Relaxed structures: Zr3TiN2

In Zr3TiN2, every Ti atom was replaced by V, Nb or Hf. Each began in the structure of Zr3TiN2, and the atoms and the lattice relaxed within its symmetry.

Zr3TiN2 (Amm2), relaxed in r2SCAN:
{"group": "Amm2", "cell": {"a": 3.237, "b": 7.665, "c": 7.333}, "sites": [["N", "2a", 0, 0, 0.9828], ["N", "2b", 0.5, 0, 0.5114], ["Ti", "2b", 0.5, 0, 0.8003], ["Zr", "2b", 0.5, 0, 0.2024], ["Zr", "4d", 0, 0.2059, 0.5015]]}

Zr3TiN2 (Amm2), relaxed in PBEsol:
{"group": "Amm2", "cell": {"a": 3.21, "b": 7.606, "c": 7.27}, "sites": [["N", "2a", 0, 0, 0.9835], ["N", "2b", 0.5, 0, 0.5108], ["Ti", "2b", 0.5, 0, 0.7996], ["Zr", "2b", 0.5, 0, 0.2022], ["Zr", "4d", 0, 0.206, 0.5019]]}

Zr3VN2 (Amm2), relaxed in PBEsol:
{"group": "Amm2", "cell": {"a": 3.17, "b": 7.629, "c": 7.089}, "sites": [["N", "2a", 0, 0, 0.9768], ["N", "2b", 0.5, 0, 0.5162], ["V", "2b", 0.5, 0, 0.7996], ["Zr", "2b", 0.5, 0, 0.2008], ["Zr", "4d", 0, 0.2077, 0.5033]]}

Zr3NbN2 (Amm2), relaxed in PBEsol:
{"group": "Amm2", "cell": {"a": 3.225, "b": 7.602, "c": 7.376}, "sites": [["N", "2a", 0, 0, 0.9929], ["N", "2b", 0.5, 0, 0.5047], ["Nb", "2b", 0.5, 0, 0.796], ["Zr", "2b", 0.5, 0, 0.2036], ["Zr", "4d", 0, 0.2062, 0.5014]]}

Zr3HfN2 (Amm2), held on the lattice of Zr3TiN2, relaxed in r2SCAN:
{"group": "Amm2", "cell": {"a": 3.237, "b": 7.665, "c": 7.333}, "sites": [["Hf", "2b", 0.5, 0, 0.7964], ["N", "2a", 0, 0, 0.9959], ["N", "2b", 0.5, 0, 0.5025], ["Zr", "2b", 0.5, 0, 0.2045], ["Zr", "4d", 0, 0.2054, 0.5003]]}

Zr3HfN2 (Amm2), held on the lattice of Zr3TiN2, relaxed in PBEsol:
{"group": "Amm2", "cell": {"a": 3.21, "b": 7.607, "c": 7.27}, "sites": [["Hf", "2b", 0.5, 0, 0.7961], ["N", "2a", 0, 0, 0.9966], ["N", "2b", 0.5, 0, 0.5021], ["Zr", "2b", 0.5, 0, 0.2045], ["Zr", "4d", 0, 0.2057, 0.5003]]}
